Cubic Sr2TaSnO6 from first principles

Sr2TaSnO6 was derived from Sr2RuSnO6 (Fm-3m; itself made from SrSnO3 by substitution) by replacing Ru by Ta.

How was it computed?
Structure relaxed by PBE in the program VASP. Relaxed separately: the machine-learned potential MACE-MPA-0 and r2SCAN (VASP).

Computing times, on virtual CPUs of a shared server
Method | k-points | One run
PBE (VASP) | 6×6×6 | 82 s on 1 CPU
r2SCAN (VASP) | 6×6×6 | 4.8 min on 1 CPU
MACE-MPA-0 | n/a | under 1 s on 1 CPU
One run is the wall time to compute the 10-atom cell from scratch, at fixed geometry with those k-points, plus any analysis of its bands, orbitals and charges, which differs between methods.

A machine-learned potential finds that this structure, once disturbed, distorts and gains at least 111 meV per atom. The density of states is a broadened average over interpolated bands, and can be 20% or more from the value at the Fermi level itself.

Where are the atoms?
Cubic, Fm-3m (No. 225), with a = 8.386 Å
O 24e (0, 0, 0.262)
Sr 8c (1/4, 1/4, 1/4)
Ta 4b (0, 0, 1/2)
Sn 4a (0, 0, 0)

What does the calculation predict?
Property | Method and value
Formation energy (eV/atom) | PBE gives −2.495, MACE-MPA-0 gives −2.663
Volume per atom (Å³) | PBE gives 14.75, MACE-MPA-0 gives 13.70, r2SCAN gives 14.34
Bulk modulus (GPa) | MACE-MPA-0 gives 112
Density of states at E_F (states/eV per atom) | PBE gives 0.20, r2SCAN gives 0.19

It has no band gap in PBE, and the states at the Fermi level are mainly O p and Sn s.

What is known of its stability?
At 0 K, MACE-MPA-0 finds it unstable, with imaginary vibration at the zone centre (down to 163i cm⁻¹).